Computed properties of W2IrAg (Pmm2)

This crystal was derived from W2IrPt (Pmm2; itself made from MoIr by substitution) by replacing Pt by Ag.

We optimised the atoms and lattice with plane-wave PBE in VASP, keeping the symmetry. For comparison we relaxed it with the machine-learned potential MACE-MPA-0.

Computing times, on virtual CPUs of a shared server
Method | k-points | One run
PBE (VASP) | 12×8×7 | not given
r2SCAN (Quantum ESPRESSO) | 12×8×7 | 3.8 min on 8 CPUs
MACE-MPA-0 | n/a | under 1 s on 1 CPU
One run is the wall time to compute the 4-atom cell from scratch, at fixed geometry with those k-points, plus any analysis of its bands, orbitals and charges, which differs between methods.

The density of states is a broadened average over interpolated bands, and can be 20% or more from the value at the Fermi level itself. The Fermi velocity is from interpolated bands, which at times puts it 10 to 20% too low.

data_W2IrAg
_symmetry_space_group_name_H-M 'Pmm2'
_symmetry_Int_Tables_number 25
_cell_length_a 2.784
_cell_length_b 4.535
_cell_length_c 4.968
_cell_angle_alpha 90
_cell_angle_beta 90
_cell_angle_gamma 90
loop_
_atom_site_label
_atom_site_fract_x
_atom_site_fract_y
_atom_site_fract_z
W1 0 0 0.8408
W2 0 0.5 0.1633
Ir1 0.5 0 0.3353
Ag1 0.5 0.5 0.6606

Property | PBE | MACE-MPA-0
Formation energy (eV/atom) | 0.244 | 0.279
Volume per atom (Å³) | 15.68 | 15.59
Bulk modulus (GPa) | n/a | 276
Density of states at E_F (states/eV per atom) | 0.67 | n/a
Highest phonon at Γ (cm⁻¹) | 216 | 181
Mean Fermi velocity (10⁵ m/s) | 3.8 | n/a

It has no band gap in PBE, and the states at the Fermi level are mainly W d and Ir d.

At 0 K, PBE finds no imaginary vibration at the zone centre. In PBE it is unstable against its elements.